Crystal record: AgCu2Al (P4/mmm)

This crystal was modelled from PtCu2Al (P4/mmm) by replacing Pt by Ag.

How was it computed?
r2SCAN: meta-GGA DFT (our DFT code), gave the structure
PBEsol: plane-wave DFT (our DFT code), relaxed for itself

Computing times, on virtual CPUs of a shared AMD EPYC server
Method | k-points | One run
r2SCAN (our DFT code) | 10×10×10 | 24 s on 1 CPU
PBEsol (our DFT code) | 10×10×10 | 18 s on 1 CPU
MS-B86bl (VASP) | 10×10×10 | not given
One run is the wall time to compute the 4-atom cell from scratch, at fixed geometry with those k-points, plus any analysis of its bands, orbitals and charges, which differs between methods.

The plasma energy is the unscreened one, from the bands' slopes on the Fermi surface, which was sampled on a fine grid of its own, and not on the k-mesh. It is not the plasmon's energy, which is shifted by transitions between bands. Among metals that have been measured, Drude fits to optical data mostly come within 10% of such values for simple and noble metals. They are up to about 40% lower for transition metals and their compounds, and lower still for strongly correlated ones. The mean over directions is a root mean square. The product ρλ of resistivity and mean free path follows from the Fermi surface alone, which was sampled on a fine grid of its own, and not on the k-mesh. It assumes one mean free path λ for all electrons, and gives neither ρ nor λ by itself. The smaller it is, the less resistivity a thin film's or wire's surfaces add. As a guide to real films it is rough: among metals that have been measured, fits to resistivity against thickness match it for some, and are larger for most, at times tenfold. The mean over directions is a harmonic one.

Where are the atoms?
The crystal is tetragonal (P4/mmm). Its primitive cell in extended XYZ format, in Å:
4
Lattice="3.9236 0 0 0 3.9236 0 0 0 3.5429" pbc="T T T"
Al 1.962 1.962 0
Cu 0 1.962 1.771
Cu 1.962 0 1.771
Ag 0 0 0

What is known of its stability?
At 0 K, PBEsol finds an imaginary vibration in a supercell of 256 atoms, which may only come from too few k-points, though PBEsol in the program Quantum ESPRESSO finds no imaginary vibration at the zone centre.

What does the calculation predict?
Formation energy (eV/atom): r2SCAN gives −0.066, PBEsol gives −0.099
Volume per atom (Å³): r2SCAN gives 13.64, PBEsol gives 13.45
Drude plasma energy (mean over directions), in eV: r2SCAN gives 8.74, PBEsol gives 8.60
Resistivity times mean free path, ρλ (mean over directions), in 10⁻¹⁶ Ω m²: r2SCAN gives 7.85, PBEsol gives 7.69

It has no band gap in r2SCAN. BLYP in the program Quantum ESPRESSO disagrees on the volume per atom, giving 14.90 Å³.